Relaxed structures: Ti2CO

One point defect at a time was put into Ti2CO: C vacancy; Ti vacancy; N interstitial. The perfect cell has 28 atoms. Its lattice was held, and the atoms relaxed.

A neutral C vacancy in Ti2CO (R-3m), 28-atom cell, relaxed in PBEsol (Quantum ESPRESSO):
{"group": "R-3", "cell": {"a": 7.947, "c": 15.013}, "sites": [["C", "18f", 0.0499, 0.8091, 0.6666], ["O", "3b", 0, 0, 0.5], ["O", "18f", 0.048, 0.8109, 0.167], ["Ti", "6c", 0, 0, 0.2575], ["Ti", "18f", 0.048, 0.8097, 0.4095], ["Ti", "18f", 0.0487, 0.803, 0.9191]]}

A neutral N interstitial in Ti2CO (R-3m), 28-atom cell, relaxed in PBEsol (Quantum ESPRESSO):
29
Lattice="-3.0038 -3.4685 -5.0042 4.5057 -0.8671 -5.0042 1.5019 -4.3356 5.0042" pbc="T T T"
Ti 1.424 -4.447 -6.325
O 1.478 -6.157 -5.005
O 0.273 -3.769 -4.873
O 2.909 -3.532 -4.939
N 4.196 -1.074 -4.899
Ti 1.436 -7.936 -3.659
Ti -0.063 -5.26 -3.606
Ti 2.931 -5.231 -3.604
Ti -1.657 -2.707 -3.601
Ti 1.416 -2.669 -3.602
Ti 4.423 -2.636 -3.647
C -0.076 -7.013 -2.677
C 2.918 -7.013 -2.472
C -1.57 -4.422 -2.455
C -0.106 -1.789 -2.488
C 1.426 -4.391 -2.434
C 4.414 -4.381 -2.426
C 2.895 -1.803 -2.434
Ti 1.467 -6.116 -1.361
Ti -1.586 -6.193 -1.266
Ti 4.439 -6.141 -1.276
Ti -0.09 -3.502 -1.328
Ti 2.912 -3.513 -1.286
Ti 1.368 -0.879 -1.274
O 0.012 -6.926 -0.494
O 2.839 -5.304 0.005
O 1.436 -2.604 0.013
O -0.091 -4.814 0.143
Ti 1.38 -4.388 1.401
